Relaxed structures: Sb2Se2Te

In Sb2Se2Te, one Sb atom in 14 (next to 3 Se and 3 Te) was replaced by Fe, Ni or Cu. All runs used one cell of 35 atoms, in which the atoms and the lattice relaxed.

Sb2Se2Te (R3m), relaxed in r2SCAN+rVV10:
{"group": "R3m", "cell": {"a": 4.119, "c": 29.711}, "sites": [["Sb", "3a", 0, 0, 0.7891], ["Sb", "3a", 0, 0, 0.999], ["Se", "3a", 0, 0, 0.1728], ["Se", "3a", 0, 0, 0.3946], ["Te", "3a", 0, 0, 0.6062]]}

Sb2Se2Te (R3m), relaxed in rVV10:
{"group": "R3m", "cell": {"a": 4.215, "c": 29.493}, "sites": [["Sb", "3a", 0, 0, 0.0029], ["Sb", "3a", 0, 0, 0.2093], ["Se", "3a", 0, 0, 0.6052], ["Se", "3a", 0, 0, 0.8243], ["Te", "3a", 0, 0, 0.3967]]}

Fe substituting for Sb (next to 3 Se and 3 Te) in Sb2Se2Te (R3m), 1 in 14, spin-polarized, relaxed in r2SCAN+rVV10:
{"group": "R3", "cell": {"a": 10.84, "c": 29.661}, "sites": [["Fe", "3a", 0, 0, 0.134], ["Sb", "3a", 0, 0, 0.3536], ["Sb", "9b", 0.0484, 0.2411, 0.8119], ["Sb", "9b", 0.0513, 0.2387, 0.0212], ["Sb", "9b", 0.1428, 0.7175, 0.1455], ["Sb", "9b", 0.1486, 0.7193, 0.3544], ["Se", "3a", 0, 0, 0.747], ["Se", "3a", 0, 0, 0.9691], ["Se", "9b", 0.04, 0.2339, 0.6369], ["Se", "9b", 0.0474, 0.2393, 0.4145], ["Se", "9b", 0.1425, 0.7146, 0.9698], ["Se", "9b", 0.1594, 0.7095, 0.7525], ["Te", "3a", 0, 0, 0.5375], ["Te", "9b", 0.0431, 0.219, 0.1976], ["Te", "9b", 0.1423, 0.7149, 0.5379]]}

Fe substituting for Sb (next to 3 Se and 3 Te) in Sb2Se2Te (R3m), 1 in 14, spin-polarized, relaxed in rVV10:
{"group": "R3", "cell": {"a": 11.083, "c": 29.416}, "sites": [["Fe", "3a", 0, 0, 0.5626], ["Sb", "3a", 0, 0, 0.781], ["Sb", "9b", 0.0487, 0.2414, 0.2426], ["Sb", "9b", 0.0508, 0.2394, 0.4479], ["Sb", "9b", 0.143, 0.718, 0.576], ["Sb", "9b", 0.1468, 0.7171, 0.7816], ["Se", "3a", 0, 0, 0.1756], ["Se", "3a", 0, 0, 0.3945], ["Se", "9b", 0.0403, 0.2345, 0.0624], ["Se", "9b", 0.0481, 0.2394, 0.8429], ["Se", "9b", 0.1426, 0.7149, 0.3954], ["Se", "9b", 0.1604, 0.7092, 0.1813], ["Te", "3a", 0, 0, 0.9693], ["Te", "9b", 0.0427, 0.2164, 0.6286], ["Te", "9b", 0.1424, 0.7154, 0.9696]]}

Ni substituting for Sb (next to 3 Se and 3 Te) in Sb2Se2Te (R3m), 1 in 14, spin-polarized, relaxed in r2SCAN+rVV10:
{"group": "R3", "cell": {"a": 10.795, "c": 29.544}, "sites": [["Ni", "3a", 0, 0, 0.1375], ["Sb", "3a", 0, 0, 0.3531], ["Sb", "9b", 0.049, 0.2412, 0.8119], ["Sb", "9b", 0.0514, 0.2374, 0.0221], ["Sb", "9b", 0.1421, 0.7167, 0.1455], ["Sb", "9b", 0.146, 0.7148, 0.3539], ["Se", "3a", 0, 0, 0.7465], ["Se", "3a", 0, 0, 0.9687], ["Se", "9b", 0.0403, 0.2327, 0.6362], ["Se", "9b", 0.0461, 0.2388, 0.4145], ["Se", "9b", 0.1408, 0.7135, 0.9689], ["Se", "9b", 0.1592, 0.7085, 0.7528], ["Te", "3a", 0, 0, 0.5387], ["Te", "9b", 0.0424, 0.215, 0.1966], ["Te", "9b", 0.1427, 0.7153, 0.5387]]}

Ni substituting for Sb (next to 3 Se and 3 Te) in Sb2Se2Te (R3m), 1 in 14, spin-polarized, relaxed in rVV10:
{"group": "R3", "cell": {"a": 11.074, "c": 29.245}, "sites": [["Ni", "3a", 0, 0, 0.4328], ["Sb", "3a", 0, 0, 0.2199], ["Sb", "9b", 0.0496, 0.8092, 0.0911], ["Sb", "9b", 0.0503, 0.8132, 0.8861], ["Sb", "9b", 0.1429, 0.4267, 0.4248], ["Sb", "9b", 0.1472, 0.4293, 0.2175], ["Se", "3a", 0, 0, 0.6049], ["Se", "3a", 0, 0, 0.8244], ["Se", "9b", 0.0408, 0.8309, 0.4839], ["Se", "9b", 0.046, 0.8071, 0.2716], ["Se", "9b", 0.1394, 0.4339, 0.605], ["Se", "9b", 0.1421, 0.4271, 0.8236], ["Te", "3a", 0, 0, 0.0295], ["Te", "9b", 0.0501, 0.8098, 0.6966], ["Te", "9b", 0.165, 0.4573, 0.0398]]}

Cu substituting for Sb (next to 3 Se and 3 Te) in Sb2Se2Te (R3m), 1 in 14, relaxed in r2SCAN+rVV10:
{"group": "R3", "cell": {"a": 10.824, "c": 29.721}, "sites": [["Cu", "3a", 0, 0, 0.6726], ["Sb", "3a", 0, 0, 0.5051], ["Sb", "9b", 0.0373, 0.7985, 0.1687], ["Sb", "9b", 0.051, 0.8102, 0.3808], ["Sb", "9b", 0.1395, 0.4302, 0.5057], ["Sb", "9b", 0.1409, 0.4246, 0.7139], ["Se", "3a", 0, 0, 0.1123], ["Se", "3a", 0, 0, 0.8903], ["Se", "9b", 0.0494, 0.8092, 0.7774], ["Se", "9b", 0.0525, 0.8163, 0.5558], ["Se", "9b", 0.1395, 0.4304, 0.1092], ["Se", "9b", 0.1487, 0.4232, 0.8886], ["Te", "3a", 0, 0, 0.3221], ["Te", "9b", 0.0449, 0.8081, 0.9884], ["Te", "9b", 0.1371, 0.4218, 0.3213]]}

Cu substituting for Sb (next to 3 Se and 3 Te) in Sb2Se2Te (R3m), 1 in 14, relaxed in rVV10:
{"group": "R3", "cell": {"a": 11.076, "c": 29.544}, "sites": [["Cu", "3a", 0, 0, 0.6141], ["Sb", "3a", 0, 0, 0.779], ["Sb", "9b", 0.0426, 0.2362, 0.4455], ["Sb", "9b", 0.0497, 0.242, 0.2402], ["Sb", "9b", 0.133, 0.7048, 0.7819], ["Sb", "9b", 0.1431, 0.7179, 0.5732], ["Se", "3a", 0, 0, 0.1739], ["Se", "3a", 0, 0, 0.3929], ["Se", "9b", 0.0431, 0.2359, 0.8428], ["Se", "9b", 0.0557, 0.2412, 0.0608], ["Se", "9b", 0.1431, 0.7156, 0.1746], ["Se", "9b", 0.1465, 0.7169, 0.3939], ["Te", "3a", 0, 0, 0.9664], ["Te", "9b", 0.0487, 0.2432, 0.6341], ["Te", "9b", 0.1418, 0.7122, 0.9668]]}
